Relaxed structures: GaAl3N4

Shear strain was applied to GaAl3N4 between [100] and [010]. The strain is the decrease of the right angle between them, in hundredths of a radian. Indices refer to the conventional cell of the ordered crystal (Pm). On the hexagonal axes of the simpler crystal in which Al and Ga aren't told apart, [010] is of the type <11-20> and [100] is of the type <0001>. Only the atoms relaxed in the strained cells.

GaAl3N4 (Pm), +1.2% shear strain between [100] and [010], relaxed in r2SCAN:
8
Lattice="5.0419 0.0302 0.001 0.0188 3.1236 0 -0.0022 0 5.4124" pbc="T T T"
N 4.421 0.029 0.943
Al 2.537 3.137 0.912
Al 0.01 1.56 1.801
N 1.913 1.576 1.803
Al 2.528 1.575 3.6
N 4.419 1.59 3.569
N 1.963 0.014 4.513
Ga 0.022 3.12 4.513

GaAl3N4 (Pm), +1.2% shear strain between [100] and [010], relaxed in PBEsol:
8
Lattice="5.0436 0.0303 0 0.0188 3.1303 0 -0.0033 0 5.4181" pbc="T T T"
N 4.424 0.029 0.941
Al 2.537 3.144 0.912
Al 0.009 1.563 1.802
N 1.915 1.579 1.803
Al 2.527 1.579 3.604
N 4.422 1.593 3.575
N 1.961 0.014 4.517
Ga 0.021 3.127 4.518

GaAl3N4 (Pm), +2.4% shear strain between [100] and [010], relaxed in r2SCAN:
8
Lattice="5.0419 0.0604 0.001 0.0376 3.1236 0 -0.0022 0 5.4124" pbc="T T T"
N 4.421 0.058 0.943
Al 2.556 3.151 0.912
Al 0.02 1.558 1.801
N 1.922 1.59 1.803
Al 2.538 1.589 3.6
N 4.429 1.617 3.569
N 1.963 0.028 4.514
Ga 0.041 3.116 4.513

GaAl3N4 (Pm), +2.4% shear strain between [100] and [010], relaxed in PBEsol:
8
Lattice="5.0436 0.0605 0 0.0376 3.1303 0 -0.0033 0 5.4181" pbc="T T T"
N 4.424 0.058 0.941
Al 2.556 3.157 0.912
Al 0.019 1.561 1.802
N 1.924 1.593 1.804
Al 2.536 1.592 3.604
N 4.431 1.621 3.574
N 1.96 0.028 4.517
Ga 0.04 3.123 4.517

GaAl3N4 (Pm), +3.6% shear strain between [100] and [010], relaxed in r2SCAN:
8
Lattice="5.0419 0.0906 0.001 0.0563 3.1236 0 -0.0022 -0.0001 5.4124" pbc="T T T"
N 4.421 0.087 0.942
Al 2.575 3.164 0.912
Al 0.029 1.556 1.801
N 1.932 1.603 1.803
Al 2.547 1.603 3.6
N 4.438 1.645 3.568
N 1.963 0.042 4.514
Ga 0.06 3.113 4.513

GaAl3N4 (Pm), +3.6% shear strain between [100] and [010], relaxed in PBEsol:
8
Lattice="5.0436 0.0908 0 0.0563 3.1303 0 -0.0033 -0.0001 5.4181" pbc="T T T"
N 4.424 0.087 0.94
Al 2.575 3.171 0.912
Al 0.028 1.559 1.802
N 1.933 1.607 1.804
Al 2.546 1.606 3.604
N 4.441 1.65 3.574
N 1.96 0.042 4.518
Ga 0.059 3.119 4.517
